Relaxed structures from a DFT study of interstitial P in C (Fd-3m)

They can include metastable forms and reference structures, such as a clean host or a free molecule. Learned potentials proposed many of the starting structures, and made any amorphous part.

A periodic cell (C280P, net moment 1 μB), relaxed in r2SCAN:
281
Lattice="0 -7.1195 10.6792 -7.1195 -10.6792 0 10.6792 0 -7.1195" pbc="T T T"
C 3.994 -10.232 -6.681
C 9.334 -1.334 -6.676
C 3.107 -9.358 -5.8
C 4.892 -7.57 -5.783
C 6.673 -5.785 -5.775
C 8.457 -4.006 -5.784
C 8.446 -0.449 -5.789
C 2.219 -10.244 -4.903
C 3.999 -8.486 -4.918
C 5.784 -6.676 -4.879
C 7.571 -4.893 -4.892
C 5.791 -3.111 -4.902
C 9.344 -3.112 -4.894
C 7.563 -1.336 -4.895
C 4.923 -2.143 -4.077
C 3.115 -11.128 -4.008
C 1.328 -9.358 -4.015
C 4.896 -9.357 -4.01
C 3.108 -7.625 -4.048
C 6.679 -7.568 -3.996
C 4.879 -5.799 -3.981
C 6.693 -4.004 -3.997
C 8.461 -2.222 -4.005
C 6.678 -0.432 -4.008
C 3.987 -6.782 -3.168
C 2.231 -12.011 -3.116
C 0.445 -10.233 -3.119
C 4.006 -10.245 -3.118
C 2.212 -8.488 -3.128
C 5.793 -8.481 -3.118
C 0.419 -6.705 -3.121
C 7.581 -6.686 -3.107
C 2.191 -4.975 -3.118
C 5.839 -4.908 -3.069
C 7.585 -3.1 -3.109
C 5.8 -1.304 -3.117
P 3.963 -3.174 -3.007
C 3.032 -6.032 -2.291
C 3.119 -12.903 -2.225
C -2.23 -11.102 -2.224
C 1.355 -11.108 -2.224
C 4.897 -11.131 -2.225
C -0.461 -9.355 -2.227
C 3.117 -9.36 -2.229
C 1.286 -7.627 -2.231
C 4.907 -7.62 -2.238
C -0.45 -5.792 -2.228
C 6.703 -5.816 -2.206
C 1.331 -4.002 -2.21
C 8.466 -4.002 -2.222
C 5.217 -3.862 -2.162
C 6.743 -2.162 -2.211
C 2.993 -2.07 -2.137
C 3.906 -4.167 -1.562
C 2.161 -6.785 -1.353
C 3.964 -5.478 -1.401
C 2.233 -13.79 -1.333
C 0.484 -11.975 -1.332
C 4.008 -12.017 -1.334
C -1.34 -10.228 -1.332
C 2.235 -10.235 -1.334
C 5.79 -10.247 -1.334
C 0.419 -8.485 -1.337
C 4.008 -8.487 -1.336
C 7.584 -8.479 -1.332
C -3.118 -8.447 -1.333
C 5.829 -6.754 -1.333
C -1.339 -6.676 -1.335
C 0.444 -4.897 -1.338
C 7.583 -4.898 -1.324
C 2.125 -2.99 -1.279
C 5.938 -3.015 -1.278
C 3.996 -1.272 -1.303
C 1.348 -5.79 -0.472
C 3.118 -14.68 -0.445
C 1.35 -12.895 -0.439
C 4.896 -12.906 -0.446
C -4.01 -11.082 -0.42
C -0.434 -11.105 -0.439
C 3.12 -11.128 -0.441
C 1.331 -9.356 -0.442
C 4.9 -9.365 -0.442
C -2.227 -9.332 -0.441
C -4.006 -7.561 -0.441
C -0.447 -7.566 -0.447
C 3.101 -7.619 -0.439
C 6.701 -7.608 -0.445
C 4.915 -5.946 -0.439
C -2.226 -5.786 -0.442
C 8.463 -5.786 -0.441
C -0.448 -4.005 -0.444
C 6.718 -3.988 -0.417
C 3.086 -3.768 -0.419
C 1.264 -2.163 -0.418
C 4.925 -2.166 -0.418
C 4.006 -13.793 0.446
C 5.786 -12.02 0.446
C -4.896 -8.449 0.449
C -1.334 -8.447 0.448
C 0.454 -6.671 0.438
C 7.565 -6.683 0.439
C -1.334 -4.895 0.445
C 2.262 -4.869 0.399
C 5.76 -4.899 0.408
C 9.345 -4.888 0.448
C 0.468 -13.79 0.468
C -1.322 -11.979 0.46
C 2.232 -12.014 0.451
C -3.116 -10.208 0.461
C 0.448 -10.23 0.45
C 4.009 -10.246 0.45
C 2.221 -8.479 0.45
C 5.793 -8.481 0.451
C -3.116 -6.673 0.451
C 4.013 -6.748 0.471
C 0.425 -3.101 0.453
C 4.006 -3.023 0.484
C 2.208 -1.299 0.462
C 1.342 -14.68 1.345
C -0.44 -12.896 1.341
C 3.118 -12.905 1.339
C -5.793 -11.109 1.341
C -2.222 -11.101 1.348
C 1.336 -11.126 1.339
C 4.897 -11.133 1.339
C 3.114 -9.361 1.342
C 6.678 -9.36 1.338
C -4.005 -9.331 1.345
C -0.442 -9.337 1.338
C -2.224 -7.56 1.339
C 1.339 -7.565 1.329
C 8.45 -7.566 1.333
C -0.438 -5.783 1.33
C 3.133 -5.782 1.308
C 6.66 -5.788 1.317
C 10.223 -5.774 1.333
C 1.344 -3.995 1.319
C 4.882 -3.993 1.314
C -0.456 -2.222 1.34
C -4.004 -12.853 1.363
C 4.894 -7.605 1.354
C 4 -15.57 2.223
C -1.338 -13.791 2.215
C 2.228 -13.796 2.23
C -6.678 -12.012 2.225
C -3.116 -11.987 2.242
C 0.446 -12.013 2.229
C 4.007 -12.02 2.23
C -4.896 -10.23 2.229
C -1.333 -10.223 2.23
C 2.225 -10.242 2.229
C 5.786 -10.245 2.23
C 0.448 -8.451 2.224
C 4.006 -8.477 2.237
C 7.563 -8.46 2.222
C -3.112 -8.448 2.233
C -1.329 -6.671 2.225
C 2.229 -6.669 2.208
C 5.78 -6.682 2.218
C 9.328 -6.666 2.222
C 0.453 -4.89 2.214
C 4.005 -4.888 2.205
C 7.552 -4.894 2.216
C 2.228 -3.102 2.221
C 1.319 -16.463 3.106
C -0.453 -14.683 3.105
C 3.112 -14.689 3.112
C -5.785 -12.901 3.112
C -2.228 -12.899 3.111
C 1.333 -12.907 3.115
C 4.895 -12.91 3.118
C -4.003 -11.113 3.125
C -0.448 -11.122 3.114
C 3.113 -11.132 3.118
C 6.675 -11.131 3.118
C 4.893 -9.358 3.123
C -2.221 -9.34 3.121
C 1.334 -9.345 3.113
C 8.452 -9.348 3.113
C -0.44 -7.562 3.114
C 3.116 -7.563 3.106
C 6.672 -7.568 3.109
C -2.218 -5.785 3.117
C 1.34 -5.78 3.104
C 4.891 -5.778 3.097
C -0.439 -4.002 3.11
C 3.113 -4 3.103
C -1.341 -15.573 3.994
C 2.215 -15.581 3.995
C -3.117 -13.793 3.997
C 0.438 -13.798 3.998
C 4.003 -13.809 3.999
C -4.893 -12.014 4.005
C -1.336 -12.017 4.002
C 2.222 -12.024 4.003
C 5.784 -12.02 4.01
C -3.11 -10.235 4.011
C 0.439 -10.237 3.999
C 4.003 -10.244 4.011
C 7.567 -10.238 4.003
C -1.327 -8.455 4.006
C 2.222 -8.453 4
C 5.782 -8.455 4
C 0.449 -6.671 3.999
C 4.003 -6.662 3.986
C 7.556 -6.677 3.999
C -1.327 -4.893 4.003
C 2.224 -4.889 3.994
C 0.447 -3.112 4.001
C -0.453 -16.464 4.885
C -2.231 -14.683 4.886
C 1.324 -14.695 4.883
C -4.005 -12.905 4.891
C -0.453 -12.91 4.889
C 3.111 -12.934 4.88
C -2.222 -11.13 4.895
C 1.318 -11.13 4.883
C 4.891 -11.134 4.898
C -3.995 -9.359 4.897
C -0.443 -9.347 4.894
C 3.112 -9.344 4.889
C 6.679 -9.348 4.888
C -2.212 -7.574 4.898
C 1.335 -7.561 4.891
C 4.888 -7.544 4.87
C -0.44 -5.782 4.892
C 3.111 -5.776 4.883
C 1.335 -4 4.889
C -3.119 -15.57 5.776
C 0.436 -15.582 5.776
C -4.894 -13.793 5.782
C -1.343 -13.8 5.778
C 2.214 -13.823 5.771
C 3.995 -12.056 5.765
C -3.113 -12.019 5.783
C 0.434 -12.029 5.779
C -1.328 -10.244 5.785
C 2.201 -10.246 5.766
C 0.443 -8.453 5.783
C 4.003 -8.418 5.753
C -1.329 -6.675 5.785
C 2.22 -6.661 5.776
C 5.779 -6.667 5.776
C 0.446 -4.889 5.781
C 3.032 -11.236 6.598
C -2.233 -16.459 6.668
C -4.006 -14.681 6.67
C -0.462 -14.697 6.667
C -2.227 -12.909 6.672
C 1.302 -12.943 6.669
C -4.002 -11.133 6.675
C -0.444 -11.133 6.675
C -2.215 -9.359 6.673
C 1.326 -9.341 6.676
C -0.447 -7.562 6.675
C 3.105 -7.54 6.664
C 1.33 -5.773 6.671
C -3.121 -17.34 7.56
C -4.898 -15.566 7.562
C -1.346 -15.579 7.56
C -3.117 -13.795 7.563
C -1.337 -12.021 7.564
C -3.11 -10.246 7.565
C 0.444 -10.238 7.567
C -1.337 -8.457 7.562
C 2.186 -8.393 7.563
C 0.428 -6.653 7.562
C -4.01 -16.452 8.453
C -5.787 -14.681 8.454
C -2.229 -14.684 8.453
C -4.005 -12.907 8.455
C -2.225 -11.131 8.455
C -0.453 -9.34 8.455
C 1.301 -7.524 8.452
C -4.904 -17.331 9.348
C -4.895 -13.795 9.346
C -3.115 -12.02 9.346
C -1.337 -10.237 9.342
C 0.407 -8.419 9.347
C -5.792 -16.453 10.236
C -0.469 -7.549 10.23

A periodic cell (C280P, charge +2, net moment 1 μB), relaxed in r2SCAN:
281
Lattice="0 -7.1195 10.6792 -7.1195 -10.6792 0 10.6792 0 -7.1195" pbc="T T T"
C 3.998 -10.23 -6.679
C 9.338 -1.332 -6.676
C 3.109 -9.353 -5.795
C 4.894 -7.571 -5.785
C 6.676 -5.786 -5.779
C 8.459 -4.004 -5.785
C 8.453 -0.444 -5.79
C 2.223 -10.24 -4.901
C 4.005 -8.48 -4.911
C 5.79 -6.683 -4.888
C 7.572 -4.896 -4.894
C 5.812 -3.11 -4.923
C 9.345 -3.113 -4.893
C 7.571 -1.331 -4.899
C 4.974 -2.104 -4.114
C 3.115 -11.127 -4.007
C 1.334 -9.352 -4.013
C 4.897 -9.36 -4.009
C 3.109 -7.614 -4.035
C 6.681 -7.573 -4
C 4.888 -5.804 -3.993
C 6.692 -4.002 -4.003
C 8.462 -2.221 -4.007
C 6.692 -0.419 -4.013
C 4.013 -6.778 -3.161
C 2.231 -12.012 -3.115
C 0.453 -10.227 -3.118
C 4.007 -10.246 -3.116
C 2.218 -8.483 -3.122
C 5.798 -8.488 -3.122
C 0.425 -6.699 -3.115
C 7.58 -6.688 -3.113
C 2.199 -4.953 -3.099
C 5.824 -4.918 -3.092
P 3.998 -3.061 -3.131
C 7.582 -3.103 -3.112
C 5.819 -1.284 -3.12
C 3.042 -6.005 -2.272
C 3.118 -12.904 -2.225
C -2.226 -11.097 -2.226
C 1.352 -11.112 -2.225
C 4.896 -11.132 -2.223
C -0.454 -9.35 -2.227
C 3.117 -9.363 -2.227
C 1.296 -7.619 -2.229
C 4.915 -7.628 -2.238
C -0.451 -5.792 -2.225
C 6.7 -5.813 -2.212
C 1.323 -4.002 -2.206
C 8.464 -4.004 -2.224
C 5.121 -3.884 -2.179
C 6.732 -2.169 -2.221
C 3.008 -2.095 -2.139
C 3.978 -5.517 -1.352
C 3.967 -4.226 -1.403
C 2.231 -13.792 -1.333
C 0.477 -11.982 -1.331
C 4.007 -12.019 -1.333
C -1.337 -10.224 -1.33
C 2.232 -10.239 -1.332
C 5.79 -10.25 -1.333
C 0.424 -8.481 -1.331
C 4.009 -8.492 -1.333
C 7.585 -8.481 -1.335
C -3.116 -8.448 -1.333
C 2.162 -6.784 -1.323
C 5.84 -6.771 -1.347
C -1.338 -6.678 -1.333
C 0.438 -4.9 -1.332
C 7.579 -4.899 -1.33
C 2.125 -3.013 -1.29
C 5.9 -3.016 -1.293
C 4.002 -1.274 -1.301
C 1.335 -5.794 -0.457
C 3.117 -14.681 -0.445
C 1.345 -12.899 -0.442
C 4.896 -12.907 -0.445
C -4.012 -11.084 -0.422
C -0.437 -11.108 -0.44
C 3.119 -11.132 -0.442
C 1.33 -9.36 -0.44
C 4.9 -9.368 -0.44
C -2.226 -9.333 -0.44
C -4.005 -7.562 -0.442
C -0.448 -7.568 -0.444
C 3.098 -7.629 -0.429
C 6.705 -7.611 -0.441
C 4.939 -5.967 -0.419
C -2.226 -5.787 -0.442
C 8.461 -5.787 -0.442
C -0.451 -4.005 -0.441
C 6.702 -3.994 -0.434
C 3.049 -3.796 -0.388
C 1.271 -2.169 -0.418
C 4.915 -2.167 -0.418
C 4.006 -13.794 0.446
C 2.23 -12.017 0.45
C 5.787 -12.021 0.446
C -4.894 -8.45 0.448
C -3.114 -6.675 0.449
C 0.446 -6.678 0.447
C 7.568 -6.683 0.44
C -1.335 -4.897 0.446
C 2.237 -4.885 0.427
C 5.766 -4.9 0.418
C 9.344 -4.89 0.446
C 0.459 -13.79 0.459
C -1.324 -11.982 0.461
C 4.008 -10.25 0.451
C -3.115 -10.212 0.46
C 0.447 -10.234 0.452
C -1.334 -8.45 0.45
C 2.217 -8.488 0.458
C 5.794 -8.484 0.451
C 3.995 -6.764 0.485
C 0.426 -3.104 0.455
C 4.002 -3.027 0.496
C 2.21 -1.302 0.461
C 1.338 -14.682 1.34
C -0.442 -12.898 1.339
C 3.117 -12.907 1.338
C -5.793 -11.11 1.342
C -2.222 -11.103 1.348
C 1.336 -11.13 1.339
C 4.898 -11.135 1.338
C 3.114 -9.366 1.344
C 6.68 -9.361 1.338
C -4.005 -9.334 1.344
C -0.443 -9.341 1.339
C -2.223 -7.562 1.339
C 1.335 -7.57 1.335
C 8.453 -7.566 1.334
C -0.442 -5.785 1.335
C 3.127 -5.788 1.323
C 6.667 -5.79 1.323
C 10.226 -5.775 1.334
C 1.335 -3.996 1.332
C 4.88 -3.997 1.322
C -0.454 -2.221 1.341
C -4.011 -12.855 1.368
C 4.899 -7.607 1.358
C 4.001 -15.57 2.223
C -1.336 -13.791 2.219
C 2.227 -13.796 2.227
C -6.677 -12.012 2.227
C -3.114 -11.99 2.243
C 0.446 -12.015 2.229
C 4.007 -12.021 2.228
C -4.894 -10.233 2.228
C -1.332 -10.226 2.232
C 2.224 -10.245 2.231
C 5.787 -10.246 2.228
C -3.11 -8.453 2.23
C 0.446 -8.455 2.227
C 4.003 -8.479 2.238
C 7.566 -8.46 2.221
C -1.331 -6.675 2.226
C 2.224 -6.675 2.218
C 5.782 -6.681 2.22
C 9.333 -6.666 2.222
C 0.448 -4.893 2.221
C 4.004 -4.89 2.213
C 7.556 -4.893 2.217
C 2.224 -3.104 2.228
C 1.325 -16.462 3.108
C -0.45 -14.683 3.107
C 3.112 -14.688 3.112
C -5.787 -12.901 3.117
C -2.227 -12.9 3.115
C 1.334 -12.908 3.114
C 4.896 -12.91 3.115
C -4.003 -11.117 3.126
C -0.446 -11.124 3.115
C 3.114 -11.133 3.117
C 6.678 -11.13 3.115
C 4.898 -9.357 3.12
C -2.221 -9.343 3.121
C 1.335 -9.348 3.115
C 8.457 -9.347 3.111
C -0.441 -7.564 3.116
C 3.116 -7.565 3.11
C 6.677 -7.566 3.108
C -2.218 -5.786 3.116
C 1.337 -5.782 3.11
C 4.894 -5.777 3.1
C -0.442 -4.002 3.114
C 3.112 -4 3.109
C -1.338 -15.57 3.996
C 2.219 -15.578 3.998
C -3.115 -13.793 4
C 0.442 -13.796 4.001
C 4.005 -13.807 3.999
C -4.893 -12.015 4.008
C -1.333 -12.018 4.005
C 2.223 -12.023 4.003
C 5.788 -12.021 4.006
C -3.108 -10.239 4.011
C 0.441 -10.237 4.002
C 4.005 -10.243 4.006
C 7.573 -10.237 3.997
C -1.328 -8.457 4.006
C 2.221 -8.453 4.001
C 5.787 -8.452 3.994
C 0.447 -6.673 4.002
C 4.004 -6.658 3.985
C 7.561 -6.674 3.999
C -1.329 -4.895 4.004
C 2.224 -4.89 3.999
C 0.446 -3.113 4.004
C -0.447 -16.459 4.885
C -2.228 -14.682 4.889
C 1.328 -14.692 4.887
C -4.004 -12.906 4.893
C -0.448 -12.91 4.893
C 3.112 -12.93 4.88
C -2.221 -11.131 4.896
C 1.323 -11.131 4.885
C 4.897 -11.131 4.891
C -3.994 -9.363 4.898
C -0.444 -9.348 4.895
C 3.116 -9.342 4.885
C 6.693 -9.342 4.876
C -2.213 -7.575 4.897
C 1.335 -7.561 4.893
C 4.895 -7.534 4.863
C -0.441 -5.783 4.894
C 3.113 -5.775 4.886
C 1.335 -4.001 4.892
C 4.006 -8.401 5.737
C -3.117 -15.568 5.779
C 0.441 -15.577 5.779
C -4.894 -13.794 5.783
C -1.339 -13.798 5.781
C 2.22 -13.815 5.777
C 4.004 -12.056 5.763
C -3.112 -12.02 5.784
C 0.44 -12.025 5.785
C -1.328 -10.244 5.786
C 2.201 -10.24 5.767
C 0.442 -8.452 5.782
C -1.33 -6.676 5.784
C 2.22 -6.66 5.776
C 5.786 -6.66 5.774
C 0.446 -4.889 5.782
C 3.046 -11.231 6.614
C -2.228 -16.455 6.668
C -4.005 -14.681 6.672
C -0.456 -14.693 6.669
C -2.225 -12.909 6.673
C 1.312 -12.936 6.676
C -4.001 -11.135 6.676
C -0.444 -11.132 6.676
C -2.215 -9.36 6.675
C 1.325 -9.34 6.677
C -0.447 -7.562 6.675
C 3.109 -7.535 6.664
C 1.331 -5.774 6.672
C -3.118 -17.336 7.56
C -4.897 -15.566 7.562
C -1.341 -15.575 7.562
C -3.115 -13.795 7.564
C -1.336 -12.02 7.565
C -3.11 -10.247 7.565
C 0.441 -10.236 7.566
C -1.336 -8.457 7.562
C 2.186 -8.398 7.56
C 0.431 -6.656 7.562
C -4.009 -16.45 8.454
C -5.786 -14.681 8.454
C -2.228 -14.683 8.454
C -4.004 -12.908 8.455
C -2.224 -11.131 8.456
C -0.451 -9.34 8.456
C 1.306 -7.527 8.455
C -4.902 -17.332 9.347
C -4.894 -13.795 9.345
C -3.114 -12.02 9.346
C -1.336 -10.237 9.342
C 0.413 -8.423 9.347
C -5.79 -16.453 10.236
C -0.464 -7.549 10.232

A periodic cell (C128P, charge +2, net moment 1 μB), relaxed in HSE06:
129
Lattice="7.1195 -7.1195 0 7.1195 0 7.1195 0 -7.1195 7.1195" pbc="T T T"
C 6.683 -5.784 1.332
C 1.305 -0.396 1.323
C 5.112 -3.88 1.382
C 2.997 -2.07 1.414
C 3.941 -4.2 2.146
C 7.54 -8.425 2.212
C 5.82 -6.738 2.197
C 3.971 -5.487 2.187
C 2.119 -2.994 2.255
C 6.679 -7.569 3.104
C 4.936 -5.928 3.116
C 8.445 -5.76 3.105
C 6.687 -3.975 3.112
C 1.274 -2.158 3.126
C 4.904 -2.148 3.127
C 3.102 -0.391 3.122
C 3.037 -3.77 3.163
C 7.546 -10.207 3.994
C 5.776 -8.448 3.991
C 9.322 -8.406 4.005
C 3.978 -6.718 4.013
C 7.55 -6.652 3.99
C 2.226 -4.856 3.973
C 5.754 -4.876 3.963
C 3.992 -3.009 4.039
C 6.676 -9.328 4.876
C 4.888 -7.549 4.876
C 8.438 -7.533 4.888
C 3.114 -5.757 4.866
C 6.654 -5.762 4.871
C 10.224 -5.777 4.875
C 1.329 -3.975 4.878
C 4.87 -3.979 4.867
C 8.434 -3.989 4.878
C 3.102 -2.166 4.906
C 6.666 -2.2 4.885
C 4.887 -0.41 4.894
C 3.991 -8.402 5.744
C 7.56 -11.988 5.77
C 5.796 -10.209 5.751
C 9.336 -10.208 5.772
C 7.554 -8.43 5.772
C 11.113 -8.433 5.774
C 9.329 -6.66 5.772
C 2.211 -6.643 5.761
C 5.77 -6.647 5.765
C 3.993 -4.87 5.761
C 7.543 -4.878 5.768
C 5.773 -3.1 5.762
C 4.97 -9.212 6.566
C 10.22 -7.58 6.64
C 10.151 -4.092 6.601
C 6.678 -11.1 6.665
C 8.445 -9.329 6.658
C 3.103 -7.52 6.654
C 6.677 -7.522 6.658
C 1.328 -5.757 6.657
C 4.885 -5.756 6.654
C 8.424 -5.782 6.665
C 11.997 -5.776 6.677
C 3.105 -3.985 6.656
C 6.662 -3.988 6.657
C 4.886 -2.218 6.653
C 8.437 -2.201 6.667
C 6.666 -0.429 6.664
C 7.553 -13.768 7.547
C 9.334 -11.99 7.548
P 3.98 -10.167 7.544
C 11.113 -10.223 7.546
C 9.33 -8.456 7.548
C 12.9 -8.464 7.541
C 2.178 -8.379 7.548
C 5.804 -8.387 7.549
C 11.118 -6.749 7.509
C 3.993 -6.637 7.548
C 5.772 -4.873 7.549
C 5.808 -12.013 7.576
C 7.564 -10.207 7.555
C 7.548 -6.656 7.554
C 9.309 -4.926 7.568
C 7.552 -3.101 7.551
C 8.449 -11.106 8.441
C 6.708 -9.281 8.446
C 10.223 -9.343 8.439
C 8.424 -7.577 8.439
C 12.019 -7.603 8.427
C 4.888 -7.516 8.442
C 10.156 -5.978 8.386
C 3.105 -5.755 8.44
C 6.664 -5.76 8.441
C 4.885 -3.988 8.439
C 6.666 -2.215 8.441
C 8.437 -3.98 8.46
C 9.33 -13.757 9.333
C 7.561 -11.994 9.336
C 11.114 -11.992 9.332
C 9.333 -10.223 9.334
C 12.893 -10.224 9.33
C 11.113 -8.469 9.331
C 7.562 -8.427 9.337
C 9.28 -6.747 9.343
C 5.777 -6.639 9.336
C 7.55 -4.875 9.335
C 5.88 -10.121 9.376
C 3.991 -8.373 9.364
C 10.225 -11.109 10.224
C 8.444 -9.335 10.226
C 12.007 -9.341 10.223
C 10.208 -7.6 10.232
C 6.673 -7.528 10.225
C 4.885 -5.757 10.225
C 8.45 -5.766 10.211
C 6.663 -3.985 10.225
C 11.114 -13.763 11.118
C 9.332 -11.996 11.113
C 12.895 -11.993 11.114
C 7.557 -10.217 11.123
C 11.113 -10.224 11.114
C 9.324 -8.46 11.122
C 5.785 -8.402 11.127
C 7.558 -6.645 11.117
C 12.005 -11.109 12.002
C 10.224 -9.337 12.004
C 8.445 -7.545 12.001
C 6.668 -5.758 12.008
C 12.898 -13.77 12.902
C 11.111 -12.029 12.874
C 9.308 -10.224 12.881
C 7.552 -8.433 12.892

A periodic cell (C128P, charge +1), relaxed in HSE06:
129
Lattice="7.1195 -7.1195 0 7.1195 0 7.1195 0 -7.1195 7.1195" pbc="T T T"
C 6.693 -5.787 1.331
C 1.305 -0.396 1.323
C 5.213 -3.879 1.406
C 2.983 -2.051 1.413
C 3.896 -4.136 1.974
C 7.533 -8.419 2.215
C 5.81 -6.724 2.199
C 3.961 -5.421 2.151
C 2.112 -2.979 2.261
C 6.669 -7.562 3.104
C 4.915 -5.898 3.096
C 8.448 -5.761 3.109
C 6.707 -3.971 3.127
C 3.055 -3.768 3.129
C 1.263 -2.154 3.13
C 4.913 -2.153 3.125
C 3.104 -0.393 3.123
C 7.539 -10.204 3.999
C 5.77 -8.447 3.995
C 9.319 -8.408 4.005
C 3.987 -6.708 4.005
C 7.547 -6.653 3.991
C 2.237 -4.852 3.958
C 5.753 -4.872 3.956
C 3.996 -3.02 4.021
C 6.663 -9.33 4.886
C 4.88 -7.554 4.882
C 8.435 -7.536 4.889
C 3.118 -5.757 4.859
C 6.648 -5.763 4.867
C 10.224 -5.78 4.878
C 1.334 -3.975 4.868
C 4.874 -3.979 4.862
C 8.437 -3.988 4.884
C 3.106 -2.172 4.897
C 6.67 -2.2 4.888
C 4.889 -0.409 4.895
C 7.567 -11.986 5.765
C 5.782 -10.213 5.769
C 9.339 -10.209 5.766
C 3.99 -8.418 5.76
C 7.55 -8.435 5.775
C 11.114 -8.435 5.77
C 5.766 -6.652 5.765
C 9.324 -6.663 5.773
C 2.216 -6.641 5.759
C 3.995 -4.87 5.757
C 7.537 -4.881 5.766
C 5.773 -3.099 5.761
C 4.933 -9.249 6.605
C 10.221 -7.58 6.64
C 10.139 -4.099 6.589
C 6.688 -11.102 6.663
C 8.449 -9.33 6.656
C 3.102 -7.522 6.656
C 6.664 -7.535 6.661
C 1.331 -5.757 6.656
C 4.884 -5.758 6.653
C 8.412 -5.788 6.662
C 11.997 -5.77 6.687
C 3.107 -3.985 6.653
C 6.66 -3.987 6.657
C 4.885 -2.216 6.653
C 8.438 -2.201 6.668
C 6.667 -0.426 6.667
C 9.338 -11.991 7.547
C 11.115 -10.224 7.546
C 9.329 -8.455 7.547
C 12.899 -8.46 7.543
C 11.109 -6.743 7.517
C 3.994 -6.639 7.548
C 5.771 -4.874 7.547
C 7.557 -13.769 7.551
C 5.834 -12.005 7.583
P 3.949 -10.263 7.643
C 7.572 -10.206 7.554
C 2.177 -8.376 7.55
C 5.791 -8.405 7.556
C 7.538 -6.665 7.552
C 9.296 -4.939 7.556
C 7.55 -3.099 7.552
C 8.454 -11.106 8.442
C 10.225 -9.342 8.438
C 8.421 -7.579 8.441
C 12.015 -7.597 8.428
C 4.885 -7.521 8.444
C 10.138 -5.985 8.394
C 3.106 -5.756 8.441
C 6.662 -5.761 8.44
C 4.885 -3.989 8.44
C 6.663 -2.213 8.443
C 6.722 -9.278 8.453
C 8.436 -3.977 8.457
C 9.331 -13.758 9.336
C 7.57 -11.996 9.34
C 11.114 -11.993 9.334
C 9.337 -10.222 9.336
C 12.892 -10.223 9.332
C 11.113 -8.466 9.332
C 7.568 -8.424 9.338
C 9.278 -6.749 9.335
C 5.776 -6.642 9.336
C 7.55 -4.873 9.333
C 5.921 -10.122 9.391
C 3.989 -8.375 9.363
C 10.226 -11.11 10.226
C 8.45 -9.333 10.229
C 12.005 -9.341 10.226
C 10.211 -7.593 10.23
C 6.675 -7.527 10.227
C 4.886 -5.759 10.227
C 8.452 -5.765 10.207
C 6.662 -3.986 10.227
C 11.113 -13.765 11.12
C 9.334 -11.997 11.117
C 12.894 -11.993 11.117
C 7.568 -10.219 11.132
C 11.113 -10.225 11.119
C 9.33 -8.457 11.122
C 5.787 -8.403 11.128
C 7.561 -6.644 11.116
C 12.003 -11.111 12.008
C 10.223 -9.338 12.009
C 8.448 -7.544 12.002
C 6.671 -5.757 12.008
C 12.898 -13.765 12.907
C 11.106 -12.029 12.877
C 9.311 -10.229 12.883
C 7.554 -8.431 12.895
